La5NS4 (I4/mmm)

The starting structure is a calculated one from the Alexandria database (agm003652736).

The geometry is from r2SCAN (our DFT code, 500 eV cutoff) under symmetry constraints. Single-point runs followed with the hybrid HSE06 (our DFT code). Values from PBEsol (our DFT code) and the machine-learned potential PET-OMat-S follow a separate relaxation.

Computing times, on virtual CPUs of a shared AMD EPYC server
Method | k-points | One run
r2SCAN (our DFT code) | 8×8×8 | 2 min on 1 CPU
r2SCAN (VASP) | 8×8×8 | not given
PBEsol (our DFT code) | 8×8×8 | 74 s on 1 CPU
r2SCAN+rVV10 (our DFT code) | 8×8×8 | 81 s on 1 CPU
HSE06 (our DFT code) | 8×8×8 | 48 s on 16 CPUs
HISS (our DFT code) | 8×8×8 | 76 s on 16 CPUs
PET-OMat-S | n/a | under 1 s on 1 CPU
One run is the wall time to compute the 10-atom cell from scratch, at fixed geometry with those k-points, plus any analysis of its bands, orbitals and charges, which differs between methods.

The formation energy's elemental references include the S8 molecule. HSE06 tends to make a metal's bands too wide and its moments too large, so a GGA is often nearer to measurement. The density of states is a broadened average over interpolated bands, and can be 20% or more from the value at the Fermi level itself.

Property | r2SCAN | HSE06 | PBEsol | PET-OMat-S
Formation energy (eV/atom) | −2.218 | n/a | −2.028 | −1.966
Volume per atom (Å³) | 24.32 | n/a | 23.33 | 24.22
Bulk modulus (GPa) | n/a | n/a | 91 | 78
Density of states at E_F (states/eV per atom) | 0.44 | 0.36 | 0.45 | n/a
Shear modulus (GPa) | n/a | n/a | 46 | 41
Debye temperature from elasticity (K) | n/a | n/a | 323 | 305

It has no band gap in r2SCAN, and the states at the Fermi level are mainly La d. It has none in HSE06 or HISS either.

At 0 K, PBEsol finds no imaginary vibration at the zone centre, though PET-OMat-S finds it unstable, with imaginary vibration in a supercell of 40 atoms (down to 52i cm⁻¹).

The crystal is tetragonal (I4/mmm). Its primitive cell in extended XYZ format, in Å:
10
Lattice="0 -4.1092 0 -4.1092 0 0 2.0546 -2.0546 -14.4045" pbc="T T T"
N -2.055 -2.055 0
S -2.055 -2.055 -11.554
S 0 -4.109 -2.851
S -2.055 -2.055 -5.645
S 0 -4.109 -8.759
La 0 0 0
La -2.055 -2.055 -8.625
La 0 -4.109 -5.779
La -2.055 -2.055 -2.497
La 0 -4.109 -11.907